Mg3Zn3W2N8 (Pm)

The starting structure is that of Zn3WN4 (Pmn2_1), with half of the Zn replaced by Mg in one ordered arrangement.

PBEsol: plane-wave DFT (VASP), gave the structure
HSE06@PBE: hybrid DFT (GPAW), at the PBEsol geometry
SevenNet-l3i5: machine-learned potential, relaxed for itself

Computing times, on virtual CPUs of a shared server
Method | k-points | One run
PBEsol (VASP) | 5×4×4 | not given
mBJ (VASP) | 5×4×4 | not given
HSE06@PBE (GPAW) | 3×2×2 | 7 min on 4 CPUs
SevenNet-l3i5 | n/a | 1.1 s on 1 CPU
One run is the wall time to compute the 16-atom cell from scratch, at fixed geometry with those k-points, plus any analysis of its bands, orbitals and charges, which differs between methods.

Spin-orbit coupling is left out of the properties listed below, though the crystal holds W.

Property | Method and value
Band gap (eV) | PBEsol gives 2.96, HSE06@PBE gives 4.31
Formation energy (eV/atom) | PBEsol gives −0.656, SevenNet-l3i5 gives −0.604
Volume per atom (Å³) | PBEsol gives 12.48, SevenNet-l3i5 gives 12.99
Mean static permittivity | PBEsol gives 11.1
Bulk modulus (GPa) | PBEsol gives 143, SevenNet-l3i5 gives 121
Harmonic-mean electron mass (m_e) | PBEsol gives 0.992

In PBEsol the gap is indirect; the valence edge is mainly N p; the conduction edge is mainly N s and Zn s. mBJ in the program VASP disagrees on the harmonic-mean electron mass, giving 1.931 m_e.

At 0 K, PBEsol finds no imaginary vibration at the zone centre.

data_Mg3Zn3W2N8
_symmetry_space_group_name_H-M 'Pm'
_symmetry_Int_Tables_number 6
_cell_length_a 5.267
_cell_length_b 6.622
_cell_length_c 5.725
_cell_angle_alpha 90
_cell_angle_beta 90.02
_cell_angle_gamma 90
loop_
_atom_site_label
_atom_site_fract_x
_atom_site_fract_y
_atom_site_fract_z
N1 0.8869 0.2321 0.1763
N2 0.3783 0.2638 0.8261
N3 0.8876 0 0.6384
N4 0.378 0.5 0.3571
N5 0.4156 0 0.3286
N6 0.918 0.5 0.672
Mg1 0.7773 0.246 0.8322
Mg2 0.7784 0.5 0.3336
Zn1 0.2722 0.2505 0.1682
Zn2 0.2732 0 0.6645
W1 0.7714 0 0.3301
W2 0.2699 0.5 0.6701